Relaxed structures: Pd5Au

In Pd5Au, every Pd atom was replaced by Co or Pt. Each began in the structure of Pd5Au, and the atoms and the lattice relaxed within its symmetry.

Pd5Au (Cmmm), relaxed in r2SCAN (VASP):
{"group": "Cmmm", "cell": {"a": 3.976, "b": 11.82, "c": 3.932}, "sites": [["Au", "2c", 0, 0.5, 0.5], ["Pd", "2a", 0, 0, 0], ["Pd", "4i", 0, 0.3315, 0], ["Pd", "4j", 0, 0.1675, 0.5]]}

Pd5Au (Cmmm), relaxed in PBEsol (VASP):
{"group": "Cmmm", "cell": {"a": 3.93, "b": 11.694, "c": 3.898}, "sites": [["Au", "2c", 0, 0.5, 0.5], ["Pd", "2a", 0, 0, 0], ["Pd", "4i", 0, 0.3315, 0], ["Pd", "4j", 0, 0.1676, 0.5]]}

Co5Au (Cmmm), spin-polarized, relaxed in PBEsol (VASP):
{"group": "Cmmm", "cell": {"a": 3.605, "b": 10.576, "c": 3.62}, "sites": [["Au", "2c", 0, 0.5, 0.5], ["Co", "2a", 0, 0, 0], ["Co", "4i", 0, 0.3257, 0], ["Co", "4j", 0, 0.176, 0.5]]}

Pt5Au (Cmmm), relaxed in r2SCAN (VASP):
{"group": "Cmmm", "cell": {"a": 4.0, "b": 11.897, "c": 3.952}, "sites": [["Au", "2c", 0, 0.5, 0.5], ["Pt", "2a", 0, 0, 0], ["Pt", "4i", 0, 0.3305, 0], ["Pt", "4j", 0, 0.1663, 0.5]]}

Pt5Au (Cmmm), relaxed in PBEsol (VASP):
{"group": "Cmmm", "cell": {"a": 3.966, "b": 11.793, "c": 3.93}, "sites": [["Au", "2c", 0, 0.5, 0.5], ["Pt", "2a", 0, 0, 0], ["Pt", "4i", 0, 0.3309, 0], ["Pt", "4j", 0, 0.1666, 0.5]]}

Co5Au (Cmmm), held on the lattice of Pd5Au, spin-polarized, relaxed in r2SCAN (VASP):
{"group": "Cmmm", "cell": {"a": 3.976, "b": 11.821, "c": 3.932}, "sites": [["Au", "2c", 0, 0.5, 0.5], ["Co", "2a", 0, 0, 0], ["Co", "4i", 0, 0.3264, 0], ["Co", "4j", 0, 0.1734, 0.5]]}

Co5Au (Cmmm), held on the lattice of Pd5Au, spin-polarized, relaxed in PBEsol (VASP):
{"group": "Cmmm", "cell": {"a": 3.93, "b": 11.693, "c": 3.897}, "sites": [["Au", "2c", 0, 0.5, 0.5], ["Co", "2a", 0, 0, 0], ["Co", "4i", 0, 0.3217, 0], ["Co", "4j", 0, 0.1815, 0.5]]}
